Relaxed structures: HfO2

In HfO2, one Hf atom in 8 was replaced by Mg, In or Sn. All runs used one cell of 24 atoms, in which the atoms and the lattice relaxed.

HfO2 (Pnma), relaxed in HISS:
{"group": "Pnma", "cell": {"a": 5.523, "b": 3.306, "c": 6.447}, "sites": [["Hf", "4c", 0.2481, 0.25, 0.1086], ["O", "4c", 0.0222, 0.75, 0.3403], ["O", "4c", 0.1397, 0.75, 0.9243]]}

Mg substituting for Hf in HfO2 (Pnma), 1 in 8, spin-polarized, relaxed in r2SCAN:
24
Lattice="-5.5647 3.3178 -0.003 5.5647 3.3178 0.003 -0.003 -3.3178 -6.464" pbc="T T T"
O 0.738 -0.828 -5.975
O 0.738 2.486 -5.975
Hf -1.388 -0.851 -5.757
Hf -1.388 2.509 -5.757
O 2.661 0.829 -5.429
O -2.963 0.829 -5.345
O -0.207 4.147 -4.337
O -0.027 0.829 -4.209
Hf 1.425 -0.802 -3.989
Hf 1.425 2.461 -3.989
O -2.01 2.489 -3.687
O 3.555 2.488 -3.684
O -3.618 0.829 -2.761
Mg -1.393 0.829 -2.675
O 1.954 0.829 -2.724
Hf -1.466 4.147 -2.505
O -5.274 2.217 -2.183
O 0.29 2.759 -2.18
O 2.852 2.422 -0.957
O -2.712 2.555 -0.96
O -0.748 0.829 -0.689
Hf 1.393 0.829 -0.673
Hf 1.38 4.147 -0.701
O -0.818 4.147 -0.43

Mg substituting for Hf in HfO2 (Pnma), 1 in 8, spin-polarized, relaxed in PBEsol:
24
Lattice="-5.5483 3.2792 0.0499 5.5483 3.2792 -0.0499 0.0584 -3.2792 -6.4423" pbc="T T T"
O 0.803 -0.825 -5.964
O 0.803 2.464 -5.964
Hf -1.322 -0.833 -5.702
Hf -1.322 2.473 -5.702
O 2.697 0.82 -5.449
O -2.897 0.82 -5.319
O -0.052 0.82 -4.274
O -0.126 4.099 -4.286
Hf 1.465 -0.824 -3.966
Hf 1.465 2.464 -3.966
O 3.596 2.433 -3.718
O -1.952 2.486 -3.668
O 1.983 0.82 -2.772
O -3.459 0.82 -2.745
Mg -1.305 0.82 -2.609
Hf -1.411 4.099 -2.446
O -5.269 2.292 -2.096
O 0.279 2.627 -2.146
O 2.832 2.353 -0.987
O -2.716 2.565 -0.937
Hf 1.381 4.099 -0.795
Hf 1.312 0.82 -0.749
O -0.837 0.82 -0.57
O -0.794 4.099 -0.429

Mg substituting for Hf in HfO2 (Pnma), 1 in 8, spin-polarized, relaxed in HISS:
24
Lattice="-5.5625 3.3163 -0.0168 5.5625 3.3163 0.0168 -0.0192 -3.3163 -6.4416" pbc="T T T"
O 0.736 -0.821 -5.957
O 0.736 2.479 -5.957
Hf -1.38 -0.857 -5.747
Hf -1.38 2.515 -5.747
O 2.644 0.829 -5.383
O -2.981 0.829 -5.318
O -0.231 4.145 -4.346
O -0.03 0.829 -4.184
Hf 1.429 -0.796 -3.989
Hf 1.429 2.454 -3.989
O -2.024 2.491 -3.678
O 3.539 2.483 -3.662
O -3.724 0.829 -2.748
Mg -1.469 0.829 -2.682
O 1.938 0.829 -2.695
Hf -1.494 4.145 -2.531
O -5.266 2.187 -2.195
O 0.296 2.787 -2.179
O -2.706 2.542 -0.957
O 2.857 2.433 -0.941
O -0.718 0.829 -0.699
Hf 1.401 4.145 -0.66
Hf 1.422 0.829 -0.636
O -0.813 4.145 -0.436

In substituting for Hf in HfO2 (Pnma), 1 in 8, spin-polarized, relaxed in r2SCAN:
24
Lattice="-5.5773 3.3353 0.0483 5.5773 3.3353 -0.0483 0.0566 -3.3353 -6.4794" pbc="T T T"
O 0.817 -0.831 -5.982
O 0.817 2.499 -5.982
Hf -1.338 -0.842 -5.763
Hf -1.338 2.509 -5.763
O 2.742 0.834 -5.548
O -2.881 0.834 -5.357
O -0.058 0.834 -4.299
O -0.09 4.169 -4.299
Hf 1.45 -0.85 -3.954
Hf 1.45 2.518 -3.954
O 3.589 2.429 -3.784
O -1.989 2.574 -3.735
O 1.975 0.834 -2.768
O -3.485 0.834 -2.729
In -1.325 0.834 -2.579
Hf -1.407 4.169 -2.493
O 0.221 -0.994 -2.179
O 0.221 2.662 -2.179
O 2.861 2.408 -1.004
O -2.716 2.595 -0.956
Hf 1.357 4.169 -0.781
Hf 1.388 0.834 -0.693
O -0.783 0.834 -0.528
O -0.8 4.169 -0.443

In substituting for Hf in HfO2 (Pnma), 1 in 8, spin-polarized, relaxed in PBEsol:
24
Lattice="-5.5655 3.3122 0.044 5.5655 3.3122 -0.044 0.0517 -3.3122 -6.4633" pbc="T T T"
O 0.812 -0.831 -5.978
O 0.812 2.487 -5.978
Hf -1.335 -0.834 -5.736
Hf -1.335 2.49 -5.736
O 2.712 0.828 -5.523
O -2.889 0.828 -5.336
O -0.071 0.828 -4.303
O -0.091 4.14 -4.285
Hf 1.452 -0.846 -3.96
Hf 1.452 2.502 -3.96
O 3.581 2.407 -3.767
O -1.984 2.561 -3.723
O 1.961 0.828 -2.771
O -3.478 0.828 -2.726
In -1.321 0.828 -2.565
Hf -1.418 4.14 -2.466
O 0.226 -0.982 -2.167
O 0.226 2.639 -2.167
O 2.866 2.375 -1.006
O -2.7 2.594 -0.962
Hf 1.355 4.14 -0.787
Hf 1.371 0.828 -0.711
O -0.795 0.828 -0.513
O -0.79 4.14 -0.433

In substituting for Hf in HfO2 (Pnma), 1 in 8, spin-polarized, relaxed in HISS:
24
Lattice="-5.56 3.3704 0.1601 5.56 3.3704 -0.1601 0.1862 -3.3704 -6.5003" pbc="T T T"
O 1 -0.768 -5.931
O 1 2.453 -5.931
Hf -1.174 -0.79 -5.765
O 3.104 0.843 -5.793
Hf -1.174 2.475 -5.765
O -2.62 0.843 -5.399
O -0.085 0.843 -4.27
O -0.005 4.213 -4.327
Hf 1.441 -0.879 -3.878
O 3.556 2.387 -3.935
Hf 1.441 2.565 -3.878
O -2.004 2.669 -3.775
O 1.979 0.843 -2.764
O -3.397 0.843 -2.682
In -1.299 0.843 -2.55
Hf -1.357 4.213 -2.55
O 0.225 2.744 -2.185
O -5.335 2.312 -2.025
O 2.819 2.511 -1.04
O -2.741 2.544 -0.88
Hf 1.325 4.213 -0.851
Hf 1.462 0.843 -0.643
O -0.681 0.843 -0.541
O -0.805 4.213 -0.487

Sn substituting for Hf in HfO2 (Pnma), 1 in 8, relaxed in r2SCAN:
24
Lattice="-5.5441 3.33 0.0654 5.5441 3.33 -0.0654 0.0765 -3.33 -6.4716" pbc="T T T"
O 0.817 -0.847 -5.976
O 0.817 2.512 -5.976
Hf -1.324 -0.825 -5.759
Hf -1.324 2.49 -5.759
O 2.734 0.832 -5.484
O -2.834 0.832 -5.349
O -0.081 0.833 -4.297
O -0.076 4.162 -4.265
Hf 1.458 -0.855 -3.959
Hf 1.458 2.52 -3.959
O 3.602 2.487 -3.753
O -1.942 2.508 -3.687
O 2.018 0.832 -2.807
O -3.44 0.832 -2.667
Sn -1.286 0.833 -2.606
Hf -1.378 4.163 -2.5
O 0.202 -0.877 -2.201
O 0.202 2.542 -2.201
O 2.836 2.407 -1.003
O -2.708 2.588 -0.938
Hf 1.383 0.832 -0.728
Hf 1.385 4.162 -0.726
O -0.836 0.832 -0.58
O -0.766 4.162 -0.479

Sn substituting for Hf in HfO2 (Pnma), 1 in 8, relaxed in PBEsol:
24
Lattice="-5.5342 3.3097 0.0556 5.5342 3.3097 -0.0556 0.065 -3.3097 -6.4569" pbc="T T T"
O 0.812 -0.841 -5.971
O 0.812 2.496 -5.971
Hf -1.324 -0.822 -5.734
Hf -1.324 2.477 -5.734
O 2.71 0.827 -5.463
O -2.846 0.827 -5.336
O -0.091 0.827 -4.294
O -0.092 4.137 -4.266
Hf 1.451 -0.849 -3.962
Hf 1.451 2.504 -3.962
O -1.948 2.499 -3.682
O 3.586 2.466 -3.737
O 1.998 0.827 -2.799
O -3.45 0.827 -2.677
Sn -1.296 0.827 -2.585
Hf -1.392 4.137 -2.473
O 0.2 -0.884 -2.191
O 0.2 2.538 -2.191
O 2.848 2.389 -1.007
O -2.687 2.576 -0.952
Hf 1.378 0.827 -0.734
Hf 1.375 4.137 -0.735
O -0.827 0.827 -0.562
O -0.764 4.137 -0.464

Sn substituting for Hf in HfO2 (Pnma), 1 in 8, relaxed in HISS:
24
Lattice="-5.5273 3.3215 0.0735 5.5273 3.3215 -0.0735 0.0861 -3.3215 -6.4347" pbc="T T T"
O 0.818 -0.844 -5.941
O 0.818 2.505 -5.941
Hf -1.315 -0.826 -5.728
Hf -1.315 2.486 -5.728
O 2.744 0.83 -5.46
O -2.819 0.83 -5.305
O -0.075 0.83 -4.254
O -0.074 4.152 -4.251
Hf 1.46 -0.856 -3.931
Hf 1.46 2.517 -3.931
O -1.924 2.495 -3.655
O 3.604 2.487 -3.728
O 2.019 0.83 -2.797
O -3.405 0.83 -2.649
Sn -1.285 0.83 -2.604
Hf -1.363 4.152 -2.485
O 0.216 -0.896 -2.184
O 0.216 2.557 -2.184
O 2.819 2.397 -0.997
O -2.708 2.586 -0.924
Hf 1.378 0.83 -0.725
Hf 1.378 4.152 -0.731
O -0.84 0.83 -0.613
O -0.771 4.152 -0.468
